Relaxed structures: Zr2Ni

Films of Zr2Ni with (101) faces were cut to different thicknesses. Each has the bulk's composition, and bare surfaces. The in-plane lattice was held at the bulk's, and all atoms relaxed.

Zr2Ni (I4/mcm), relaxed in PBE (GPAW):
{"group": "I4/mcm", "cell": {"a": 6.494, "c": 5.23}, "sites": [["Ni", "4a", 0, 0, 0.25], ["Zr", "8h", 0.1633, 0.3367, 0.5]]}

The (101) surface of Zr2Ni (I4/mcm), 4.1 Å film, relaxed in PBE (GPAW):
6
Lattice="5.2841 0.0002 0 -1.2943 5.1232 0 0 0 15.7469" pbc="T T F"
Zr 2.131 1.183 6.642
Ni 4.711 0.422 6.979
Zr -0.565 3.234 7.22
Zr 1.966 3.906 8.527
Ni 3.268 1.594 8.767
Zr 0.564 0.833 9.105

The (101) surface of Zr2Ni (I4/mcm), 6.1 Å film, relaxed in PBE (GPAW):
9
Lattice="5.2841 0.0002 0 -1.2943 5.1232 0 0 0 17.7863" pbc="T T F"
Zr 2.202 1.122 6.613
Ni 4.732 0.502 6.908
Zr -0.586 3.187 7.268
Zr 1.962 3.859 8.585
Ni 3.319 1.482 8.893
Zr 0.671 0.749 9.201
Zr -0.65 3.237 10.518
Ni 2.022 2.612 10.878
Zr 3.243 0.311 11.173

The (101) surface of Zr2Ni (I4/mcm), 8.2 Å film, relaxed in PBE (GPAW):
12
Lattice="5.2841 0.0002 0 -1.2943 5.1232 0 0 0 19.8258" pbc="T T F"
Zr 2.195 1.151 6.593
Ni 4.743 0.536 6.925
Zr -0.563 3.221 7.258
Zr 1.993 3.889 8.54
Ni 3.315 1.55 8.844
Zr 0.705 0.804 9.209
Zr -0.599 3.228 10.616
Ni 2.075 2.482 10.982
Zr 3.398 0.144 11.286
Zr 0.669 0.812 12.568
Ni 0.648 3.497 12.901
Zr 3.196 2.882 13.233

The (101) surface of Zr2Ni (I4/mcm), 10.2 Å film, relaxed in PBE (GPAW):
15
Lattice="5.2841 0.0002 0 -1.2943 5.1232 0 0 0 21.8653" pbc="T T F"
Zr 2.158 1.143 6.601
Ni 4.717 0.519 6.928
Zr -0.582 3.199 7.26
Zr 1.973 3.89 8.547
Ni 3.286 1.533 8.849
Zr 0.672 0.797 9.215
Zr -0.604 3.231 10.568
Ni 2.034 2.502 10.933
Zr 3.387 0.124 11.298
Zr 0.715 0.764 12.65
Ni 0.787 3.479 13.016
Zr 3.395 2.783 13.318
Zr 3.35 0.136 14.605
Ni -0.546 4.618 14.938
Zr 0.686 2.29 15.265
